Relaxed structures: Mg6Pt5Au

One point defect at a time was put into Mg6Pt5Au: Au-on-Mg antisite (next to 2 Au, 4 Mg and 6 Pt); Pt vacancy (next to 8 Mg and 4 Pt); N interstitial. The perfect cell has 24 atoms. Its lattice was held, and the atoms relaxed.

A neutral Au-on-Mg antisite (next to 2 Au, 4 Mg and 6 Pt) in Mg6Pt5Au (P2/m), 24-atom cell, relaxed in r2SCAN:
24
Lattice="-4.6319 5.9487 -0.1962 -4.6319 -5.9487 -0.1962 3.2753 0 6.9895" pbc="T T T"
Pt -6.891 -0.024 -0.26
Au -6.876 2.994 -0.261
Au -4.632 -4.453 -0.196
Mg -4.632 -1.534 -0.196
Mg -4.632 1.441 -0.196
Mg -4.632 4.579 -0.196
Mg -6.58 1.465 2.043
Pt -4.248 -2.962 2.149
Mg -6.58 -1.49 2.052
Pt -4.278 0.004 2.079
Pt -4.285 2.966 2.081
Mg -1.952 -1.449 2.246
Mg -1.922 1.468 2.204
Pt 0.39 -0.014 2.325
Pt -6.378 -0.014 4.272
Pt -1.741 -2.962 4.448
Mg -4.036 -1.449 4.351
Mg -4.066 1.468 4.393
Mg 0.591 -1.49 4.545
Pt -1.711 0.004 4.519
Pt -1.703 2.966 4.516
Mg 0.591 1.465 4.555
Pt 0.903 -0.024 6.857
Au 0.887 2.994 6.858

A neutral Au-on-Mg antisite (next to 2 Au, 4 Mg and 6 Pt) in Mg6Pt5Au (P2/m), 24-atom cell, relaxed in PBEsol:
24
Lattice="-4.6315 5.9071 -0.2218 -4.6315 -5.9071 -0.2218 3.3132 0 6.9979" pbc="T T T"
Pt -6.898 -0.019 -0.302
Au -6.886 2.969 -0.304
Au -4.632 -4.425 -0.222
Mg -4.632 -1.523 -0.222
Mg -4.632 1.435 -0.222
Mg -4.632 4.54 -0.222
Mg -6.57 -1.478 2.009
Mg -6.57 1.456 2
Pt -4.24 -2.945 2.116
Pt -4.268 0.004 2.052
Pt -4.276 2.946 2.056
Mg -1.943 -1.441 2.229
Mg -1.914 1.459 2.188
Pt 0.398 -0.01 2.318
Pt -6.348 -0.01 4.236
Mg -4.007 -1.441 4.325
Pt -1.71 -2.945 4.438
Mg -4.036 1.459 4.367
Mg 0.62 -1.478 4.545
Pt -1.682 0.004 4.502
Pt -1.674 2.946 4.499
Mg 0.621 1.456 4.554
Pt 0.948 -0.019 6.857
Au 0.936 2.969 6.858

A neutral Pt vacancy (next to 8 Mg and 4 Pt) in Mg6Pt5Au (P2/m), 24-atom cell, relaxed in r2SCAN:
23
Lattice="-4.6319 5.9487 -0.1962 -4.6319 -5.9487 -0.1962 3.2753 0 6.9895" pbc="T T T"
Au -6.937 -2.978 -0.284
Au -6.937 2.978 -0.284
Mg -4.602 -4.495 -0.152
Mg -4.602 4.495 -0.152
Pt -2.287 0 -0.083
Mg -6.645 -1.462 2.022
Mg -6.645 1.462 2.022
Pt -4.306 -2.939 2.085
Pt -4.294 0 2.082
Pt -4.306 2.939 2.085
Mg -1.934 -1.46 2.258
Mg -1.934 1.46 2.258
Pt -6.352 0 4.31
Mg -4.023 -1.473 4.361
Mg -4.023 1.473 4.361
Pt -1.695 -2.975 4.496
Mg 0.59 -1.466 4.511
Pt -1.694 0 4.53
Mg 0.59 1.466 4.511
Pt -1.695 2.975 4.496
Pt -3.677 0 6.687
Mg -1.348 -1.462 6.79
Mg -1.348 1.462 6.79

A neutral Pt vacancy (next to 8 Mg and 4 Pt) in Mg6Pt5Au (P2/m), 24-atom cell, relaxed in PBEsol:
23
Lattice="-4.6315 5.9071 -0.2218 -4.6315 -5.9071 -0.2218 3.3132 0 6.9979" pbc="T T T"
Mg -4.597 -4.465 -0.171
Mg -4.597 4.465 -0.171
Au -2.302 -2.943 -0.102
Pt -2.29 0 -0.102
Au -2.302 2.943 -0.102
Mg -6.641 -1.45 1.977
Mg -6.641 1.45 1.977
Pt -4.294 -2.903 2.059
Pt -4.282 0 2.056
Pt -4.294 2.903 2.059
Mg -1.915 -1.448 2.245
Mg -1.915 1.448 2.245
Mg -3.995 -1.464 4.337
Pt -6.322 0 4.273
Mg -3.995 1.464 4.337
Pt -1.67 -2.96 4.48
Mg 0.612 -1.454 4.503
Pt -1.675 0 4.519
Mg 0.612 1.454 4.503
Pt -1.67 2.96 4.48
Pt -3.63 0 6.652
Mg -1.309 -1.454 6.771
Mg -1.309 1.454 6.771

A neutral N interstitial in Mg6Pt5Au (P2/m), 24-atom cell, relaxed in r2SCAN:
25
Lattice="-4.6319 5.9487 -0.1962 -4.6319 -5.9487 -0.1962 3.2753 0 6.9895" pbc="T T T"
N -5.616 2.974 0.907
Pt -4.359 -2.974 1.989
Mg -6.566 -1.415 2.007
Pt -4.254 -0.027 2.049
Mg -6.589 1.523 1.999
Mg -1.957 -1.523 2.195
Pt 0.378 0.027 2.245
Mg -1.934 1.415 2.203
Pt -4.044 2.974 2.263
Mg -4.071 -1.524 4.307
Pt -6.375 0.015 4.268
Mg -4.054 1.394 4.325
Pt -1.804 2.974 4.381
Pt -1.685 -2.974 4.525
Mg 0.578 -1.394 4.521
Pt -1.743 -0.015 4.465
Mg 0.561 1.524 4.503
Au 0.603 -2.974 6.641
Pt -3.818 -0.04 6.63
Mg -1.502 -4.548 6.739
Mg -1.502 -1.4 6.739
Mg -1.511 1.508 6.715
Mg -1.511 4.441 6.715
Pt 0.814 0.04 6.826
Au 0.883 2.974 6.871

A neutral N interstitial in Mg6Pt5Au (P2/m), 24-atom cell, relaxed in PBEsol:
25
Lattice="-4.6315 5.9071 -0.2218 -4.6315 -5.9071 -0.2218 3.3132 0 6.9979" pbc="T T T"
N -5.602 2.954 0.878
Pt -4.351 -2.954 1.965
Mg -6.562 -1.406 1.962
Pt -4.251 -0.023 2.022
Mg -6.59 1.504 1.958
Mg -1.958 -1.504 2.18
Pt 0.38 0.023 2.244
Mg -1.931 1.406 2.184
Pt -4.051 2.954 2.226
Pt -6.351 0.016 4.225
Mg -4.047 -1.512 4.28
Mg -4.03 1.387 4.299
Pt -1.719 -0.016 4.447
Pt -1.784 2.954 4.361
Pt -1.659 -2.954 4.505
Mg 0.601 -1.387 4.521
Mg 0.584 1.512 4.502
Pt -3.772 -0.037 6.6
Mg -1.453 -4.51 6.721
Au 0.67 -2.954 6.654
Mg -1.453 -1.397 6.721
Mg -1.459 1.49 6.693
Mg -1.459 4.417 6.693
Pt 0.859 0.037 6.822
Au 0.93 2.954 6.869
